Relaxed structures: CrHg6

In CrHg6, every Cr atom was replaced by Nb or Mo. Each began in the structure of CrHg6, and the atoms and the lattice relaxed within its symmetry.

NbHg6 (Fm-3m), held on the lattice of CrHg6, relaxed in PBEsol (VASP):
{"group": "Fm-3m", "cell": {"a": 8.588}, "sites": [["Hg", "24d", 0, 0.25, 0.25], ["Nb", "4a", 0, 0, 0]]}
